Relaxed structures: InGa2Al3N6

One point defect at a time was put into InGa2Al3N6: Ga-on-Al antisite (site 1 of 3); Al vacancy (site 2 of 3). The perfect cell has 36 atoms. Its lattice was held, and the atoms relaxed.

A neutral Ga-on-Al antisite (site 1 of 3) in InGa2Al3N6 (P3m1), 36-atom cell, relaxed in PBE (Quantum ESPRESSO):
{"group": "P31m", "cell": {"a": 5.583, "c": 15.815}, "sites": [["Al", "1a", 0, 0, 0.0095], ["Al", "1a", 0, 0, 0.6557], ["Al", "2b", "1/3", "2/3", 0.0089], ["Al", "2b", "1/3", "2/3", 0.3325], ["Al", "2b", "1/3", "2/3", 0.6563], ["Ga", "1a", 0, 0, 0.3323], ["Ga", "3c", 0, 0.3344, 0.4945], ["Ga", "3c", 0, 0.3351, 0.1695], ["In", "3c", 0, 0.3329, 0.8311], ["N", "1a", 0, 0, 0.2085], ["N", "1a", 0, 0, 0.5353], ["N", "1a", 0, 0, 0.8907], ["N", "2b", "1/3", "2/3", 0.2122], ["N", "2b", "1/3", "2/3", 0.5364], ["N", "2b", "1/3", "2/3", 0.8902], ["N", "3c", 0, 0.333, 0.6917], ["N", "3c", 0, 0.3341, 0.0448], ["N", "3c", 0, 0.3424, 0.3699]]}

A neutral Al vacancy (site 2 of 3) in InGa2Al3N6 (P3m1), 36-atom cell, spin-polarized, relaxed in PBE (Quantum ESPRESSO):
{"group": "P31m", "cell": {"a": 5.583, "c": 15.815}, "sites": [["Al", "1a", 0, 0, 0.0099], ["Al", "1a", 0, 0, 0.3338], ["Al", "2b", "1/3", "2/3", 0.0114], ["Al", "2b", "1/3", "2/3", 0.3317], ["Al", "2b", "1/3", "2/3", 0.6534], ["Ga", "3c", 0, 0.3319, 0.171], ["Ga", "3c", 0, 0.3383, 0.493], ["In", "3c", 0, 0.3362, 0.8302], ["N", "1a", 0, 0, 0.2133], ["N", "1a", 0, 0, 0.5179], ["N", "1a", 0, 0, 0.8893], ["N", "2b", "1/3", "2/3", 0.2117], ["N", "2b", "1/3", "2/3", 0.5338], ["N", "2b", "1/3", "2/3", 0.8932], ["N", "3c", 0, 0.332, 0.0463], ["N", "3c", 0, 0.3357, 0.3671], ["N", "3c", 0, 0.3992, 0.6986]]}
